Relaxed structures: La2W2O9

In La2W2O9, one W atom in 4 (5-fold site) was replaced by Ti or Ta. All runs used one cell of 26 atoms, in which the atoms and the lattice relaxed.

La2W2O9 (P-1), relaxed in HSE06:
{"group": "P-1", "cell": {"a": 7.019, "b": 7.291, "c": 7.366, "alpha": 70.68, "beta": 84.35, "gamma": 83.15}, "sites": [["La", "2i", 0.1208, 0.2744, 0.4005], ["La", "2i", 0.3437, 0.741, 0.8484], ["O", "2i", 0.0102, 0.2349, 0.0971], ["O", "2i", 0.1552, 0.6495, 0.3622], ["O", "2i", 0.1627, 0.4838, 0.7501], ["O", "2i", 0.1825, 0.9036, 0.5324], ["O", "2i", 0.2292, 0.0778, 0.8367], ["O", "2i", 0.316, 0.4176, 0.0882], ["O", "2i", 0.353, 0.0575, 0.2062], ["O", "2i", 0.4766, 0.2896, 0.4698], ["O", "2i", 0.4826, 0.7317, 0.1511], ["W", "2i", 0.2257, 0.2683, 0.9419], ["W", "2i", 0.3433, 0.7985, 0.3573]]}

La2W2O9 (P-1), relaxed in r2SCAN+D3(BJ):
{"group": "P-1", "cell": {"a": 7.034, "b": 7.248, "c": 7.28, "alpha": 70.3, "beta": 83.51, "gamma": 85.2}, "sites": [["La", "2i", 0.1247, 0.416, 0.27], ["La", "2i", 0.3428, 0.8485, 0.7421], ["O", "2i", 0.0082, 0.095, 0.2257], ["O", "2i", 0.1539, 0.3511, 0.6498], ["O", "2i", 0.1567, 0.7445, 0.4937], ["O", "2i", 0.1818, 0.5263, 0.9042], ["O", "2i", 0.2272, 0.8113, 0.0922], ["O", "2i", 0.3111, 0.0909, 0.4163], ["O", "2i", 0.3579, 0.1931, 0.053], ["O", "2i", 0.4791, 0.463, 0.2933], ["O", "2i", 0.4891, 0.1557, 0.7191], ["W", "2i", 0.2205, 0.9375, 0.2717], ["W", "2i", 0.3436, 0.3534, 0.7961]]}

La2W2O9 (P-1), relaxed in HSE12s:
{"group": "P-1", "cell": {"a": 7.001, "b": 7.277, "c": 7.309, "alpha": 70.43, "beta": 84.64, "gamma": 83.29}, "sites": [["La", "2i", 0.1222, 0.2738, 0.4049], ["La", "2i", 0.3425, 0.742, 0.8488], ["O", "2i", 0.0109, 0.2326, 0.0963], ["O", "2i", 0.1563, 0.6493, 0.3595], ["O", "2i", 0.1612, 0.4868, 0.7494], ["O", "2i", 0.1827, 0.9035, 0.5292], ["O", "2i", 0.2279, 0.0838, 0.8283], ["O", "2i", 0.3156, 0.4161, 0.0881], ["O", "2i", 0.3542, 0.0556, 0.2015], ["O", "2i", 0.4779, 0.2892, 0.4683], ["O", "2i", 0.4846, 0.7293, 0.1522], ["W", "2i", 0.2247, 0.2693, 0.9403], ["W", "2i", 0.3435, 0.7982, 0.3559]]}

Ti substituting for W (5-fold site) in La2W2O9 (P-1), 1 in 4, relaxed in HSE06:
26
Lattice="-7.0407 0.0247 -0.0434 -0.842 -2.3695 -6.766 -0.5702 -7.4154 0.0957" pbc="T T T"
O -6.307 -3.64 -6.082
O -2.346 -6.047 -6.024
O -8.13 -8.627 -5.267
W -3.274 -4.485 -5.313
La -3.484 -7.995 -4.989
W -6.121 -2.189 -4.986
La -7.143 -5.989 -4.867
O -4.098 -2.861 -4.88
O -4.548 -5.602 -4.734
O -5.803 -8.034 -4.282
O -1.839 -4.173 -4.283
O -6.486 -2.874 -3.402
O -2.022 -6.714 -3.226
O -2.831 -1.372 -2.78
O -6.666 -5.428 -2.568
O -3.857 -4.054 -1.969
W -2.298 -7.613 -1.702
La -1.37 -3.963 -1.72
La -4.928 -1.858 -1.642
O -0.245 -1.106 -1.594
Ti -5.246 -5.091 -1.517
O -4.503 -6.954 -1.235
O -2.111 -6.187 -0.575
O -6.097 -3.799 -0.554
O -2.519 -1.599 -0.324
O -4.775 -6.26 0.007

Ti substituting for W (5-fold site) in La2W2O9 (P-1), 1 in 4, relaxed in PBEsol:
26
Lattice="-7.0046 0.0188 -0.0574 -0.8534 -2.3614 -6.7181 -0.573 -7.3694 0.0873" pbc="T T T"
O -6.28 -3.661 -6.056
O -2.338 -6.019 -5.992
O -8.122 -8.574 -5.282
W -3.271 -4.469 -5.267
La -3.487 -7.942 -4.97
W -6.108 -2.188 -4.964
La -7.119 -5.954 -4.861
O -4.096 -2.837 -4.828
O -4.541 -5.596 -4.661
O -1.814 -4.136 -4.252
O -5.802 -7.976 -4.247
O -6.489 -2.876 -3.368
O -2.009 -6.68 -3.244
O -2.822 -1.384 -2.786
O -6.661 -5.414 -2.567
O -3.831 -4.028 -2.001
W -2.301 -7.561 -1.701
La -1.364 -3.897 -1.722
La -4.908 -1.861 -1.658
Ti -5.221 -5.076 -1.538
O -0.246 -1.124 -1.549
O -4.469 -6.932 -1.24
O -2.106 -6.113 -0.587
O -6.068 -3.777 -0.571
O -2.537 -1.599 -0.336
O -4.739 -6.221 0.021

Ti substituting for W (5-fold site) in La2W2O9 (P-1), 1 in 4, relaxed in r2SCAN:
26
Lattice="-7.0613 0.0182 -0.0529 -0.8558 -2.3719 -6.7565 -0.5785 -7.4034 0.0886" pbc="T T T"
O -6.335 -3.652 -6.097
O -2.365 -6.044 -6.021
O -8.161 -8.601 -5.295
W -3.299 -4.488 -5.302
La -3.51 -7.993 -4.993
W -6.156 -2.201 -4.988
La -7.168 -5.982 -4.879
O -4.141 -2.868 -4.853
O -4.575 -5.616 -4.711
O -1.845 -4.145 -4.292
O -5.841 -8.038 -4.246
O -6.545 -2.902 -3.407
O -2.04 -6.691 -3.234
O -2.813 -1.401 -2.785
O -6.706 -5.451 -2.568
O -3.871 -4.057 -2.004
W -2.308 -7.596 -1.707
La -1.388 -3.922 -1.735
La -4.945 -1.857 -1.679
O -0.246 -1.116 -1.578
Ti -5.269 -5.097 -1.535
O -4.503 -6.953 -1.253
O -2.119 -6.168 -0.575
O -6.114 -3.791 -0.57
O -2.544 -1.594 -0.323
O -4.779 -6.248 0.017

Ti substituting for W (5-fold site) in La2W2O9 (P-1), 1 in 4, relaxed in r2SCAN+D3(BJ):
26
Lattice="-7.042 0.0179 -0.0596 -0.8602 -2.367 -6.7265 -0.577 -7.3736 0.0826" pbc="T T T"
O -6.323 -3.65 -6.079
O -2.366 -6.021 -6
O -8.141 -8.558 -5.294
W -3.296 -4.474 -5.275
La -3.507 -7.966 -4.975
W -6.148 -2.199 -4.972
La -7.152 -5.962 -4.87
O -4.142 -2.857 -4.824
O -4.57 -5.603 -4.681
O -1.837 -4.117 -4.281
O -5.833 -8.013 -4.214
O -6.546 -2.902 -3.395
O -2.048 -6.656 -3.232
O -2.784 -1.418 -2.778
O -6.701 -5.444 -2.562
O -3.861 -4.047 -2.019
W -2.298 -7.564 -1.704
La -1.391 -3.896 -1.737
La -4.929 -1.852 -1.694
O -7.276 -1.084 -1.626
Ti -5.26 -5.082 -1.544
O -4.487 -6.928 -1.257
O -2.114 -6.135 -0.575
O -6.097 -3.773 -0.581
O -2.54 -1.582 -0.323
O -4.763 -6.224 0.012

Ti substituting for W (5-fold site) in La2W2O9 (P-1), 1 in 4, relaxed in HSE12s:
26
Lattice="-7.0211 0.0227 -0.0472 -0.8442 -2.3723 -6.742 -0.5704 -7.3854 0.0817" pbc="T T T"
O -6.293 -3.636 -6.067
O -2.351 -6.023 -6.014
O -8.094 -8.589 -5.275
W -3.273 -4.48 -5.298
La -3.472 -7.98 -4.985
W -6.103 -2.194 -4.973
La -7.124 -5.98 -4.859
O -4.1 -2.863 -4.861
O -4.539 -5.595 -4.724
O -5.787 -8.024 -4.268
O -1.844 -4.161 -4.278
O -6.485 -2.873 -3.401
O -2.021 -6.696 -3.225
O -2.812 -1.38 -2.766
O -6.648 -5.418 -2.565
O -3.852 -4.042 -1.973
W -2.295 -7.587 -1.705
La -1.371 -3.935 -1.734
La -4.921 -1.847 -1.651
O -0.253 -1.111 -1.583
Ti -5.235 -5.075 -1.523
O -4.488 -6.923 -1.244
O -2.108 -6.166 -0.586
O -6.079 -3.786 -0.566
O -2.521 -1.577 -0.319
O -4.756 -6.242 -0.012

Ta substituting for W (5-fold site) in La2W2O9 (P-1), 1 in 4, spin-polarized, relaxed in HSE06:
26
Lattice="-7.0405 -0.0472 -0.0066 -0.8307 -2.4405 -6.7921 -0.6443 -7.4249 0.0313" pbc="T T T"
O -5.743 -8.525 -6.534
O -2.405 -6.14 -6.101
O -6.316 -3.624 -6.149
W -3.326 -4.611 -5.368
O -8.141 -8.636 -5.266
La -3.545 -8.132 -5.033
W -6.086 -2.266 -4.981
La -7.217 -6.172 -4.856
O -4.1 -2.954 -4.912
O -4.606 -5.7 -4.751
O -1.869 -4.28 -4.362
O -5.844 -8.18 -4.075
O -6.477 -3.018 -3.42
O -2.066 -6.818 -3.293
O -2.65 -1.651 -2.825
O -6.745 -5.526 -2.534
O -3.867 -4.104 -2.019
W -2.407 -7.674 -1.773
La -1.393 -3.673 -1.835
O -4.438 -7.047 -1.704
La -4.929 -1.81 -1.721
Ta -5.242 -5.221 -1.486
O -0.321 -1.268 -1.535
O -2.2 -6.361 -0.557
O -6.108 -3.811 -0.538
O -2.664 -1.664 -0.351

Ta substituting for W (5-fold site) in La2W2O9 (P-1), 1 in 4, spin-polarized, relaxed in PBEsol:
26
Lattice="-6.9943 -0.0331 -0.0044 -0.8184 -2.4372 -6.7588 -0.6257 -7.3622 0.0112" pbc="T T T"
O -5.687 -8.434 -6.447
O -2.363 -6.097 -6.088
O -6.281 -3.63 -6.131
O -8.104 -8.556 -5.275
W -3.286 -4.575 -5.342
La -3.522 -8.05 -5.029
W -6.054 -2.249 -4.975
La -7.14 -6.104 -4.857
O -4.073 -2.922 -4.866
O -4.571 -5.675 -4.716
O -1.816 -4.231 -4.339
O -5.812 -8.088 -4.024
O -6.433 -3.005 -3.391
O -2.02 -6.756 -3.332
O -2.623 -1.664 -2.839
O -6.694 -5.5 -2.515
O -3.823 -4.07 -2.02
W -2.374 -7.604 -1.795
O -4.375 -7.011 -1.762
La -1.36 -3.67 -1.832
La -4.89 -1.812 -1.732
Ta -5.188 -5.197 -1.46
O -0.309 -1.282 -1.514
O -2.166 -6.258 -0.59
O -6.073 -3.76 -0.545
O -2.663 -1.622 -0.359

Ta substituting for W (5-fold site) in La2W2O9 (P-1), 1 in 4, spin-polarized, relaxed in r2SCAN:
26
Lattice="-7.0561 -0.0216 -0.0054 -0.8224 -2.4483 -6.8039 -0.619 -7.3823 0.0053" pbc="T T T"
O -5.724 -8.493 -6.539
O -2.38 -6.104 -6.126
O -6.33 -3.655 -6.138
W -3.313 -4.576 -5.381
O -8.148 -8.598 -5.321
La -3.527 -8.09 -5.072
W -6.113 -2.262 -4.989
La -7.184 -6.083 -4.9
O -4.12 -2.942 -4.887
O -4.588 -5.688 -4.76
O -1.844 -4.224 -4.383
O -5.851 -8.122 -4.092
O -6.502 -3.01 -3.413
O -2.024 -6.766 -3.349
O -2.631 -1.649 -2.836
O -6.736 -5.524 -2.535
O -3.866 -4.075 -2.041
W -2.367 -7.614 -1.816
O -4.396 -7.007 -1.773
La -1.391 -3.711 -1.833
La -4.935 -1.792 -1.733
Ta -5.232 -5.204 -1.49
O -0.306 -1.25 -1.519
O -2.17 -6.251 -0.626
O -6.112 -3.782 -0.554
O -2.676 -1.604 -0.345

Ta substituting for W (5-fold site) in La2W2O9 (P-1), 1 in 4, spin-polarized, relaxed in r2SCAN+D3(BJ):
26
Lattice="-7.0393 -0.0119 -0.0078 -0.8195 -2.4421 -6.7804 -0.6076 -7.3468 -0.002" pbc="T T T"
O -5.703 -8.463 -6.525
O -2.368 -6.071 -6.109
O -6.311 -3.662 -6.109
W -3.298 -4.549 -5.358
O -8.13 -8.564 -5.324
La -3.512 -8.05 -5.061
W -6.106 -2.254 -4.971
La -7.154 -6.038 -4.898
O -4.115 -2.925 -4.855
O -4.569 -5.666 -4.735
O -1.828 -4.187 -4.373
O -5.838 -8.079 -4.083
O -2.009 -6.727 -3.357
O -6.491 -2.999 -3.394
O -2.612 -1.645 -2.828
O -6.722 -5.51 -2.531
O -3.853 -4.05 -2.05
W -2.343 -7.57 -1.82
O -4.371 -6.973 -1.787
La -1.386 -3.713 -1.826
La -4.919 -1.781 -1.731
Ta -5.215 -5.182 -1.498
O -0.292 -1.23 -1.503
O -2.157 -6.187 -0.646
O -6.094 -3.762 -0.561
O -2.667 -1.574 -0.34

Ta substituting for W (5-fold site) in La2W2O9 (P-1), 1 in 4, spin-polarized, relaxed in HSE12s:
26
Lattice="-7.0169 -0.0451 -0.0122 -0.8326 -2.4369 -6.7939 -0.6403 -7.3731 0.016" pbc="T T T"
O -5.727 -8.49 -6.558
O -2.399 -6.1 -6.108
O -6.304 -3.637 -6.123
W -3.318 -4.587 -5.379
O -8.103 -8.59 -5.296
La -3.518 -8.095 -5.04
W -6.071 -2.276 -4.965
La -7.187 -6.12 -4.884
O -4.104 -2.939 -4.913
O -4.584 -5.676 -4.755
O -1.87 -4.24 -4.382
O -5.83 -8.137 -4.11
O -6.472 -3.003 -3.407
O -2.055 -6.774 -3.31
O -2.631 -1.646 -2.818
O -6.725 -5.495 -2.559
O -3.858 -4.069 -2.054
W -2.404 -7.611 -1.789
La -1.398 -3.671 -1.839
O -4.418 -6.997 -1.728
La -4.918 -1.785 -1.718
Ta -5.216 -5.2 -1.533
O -0.328 -1.247 -1.519
O -2.194 -6.285 -0.592
O -6.071 -3.811 -0.549
O -2.664 -1.635 -0.344
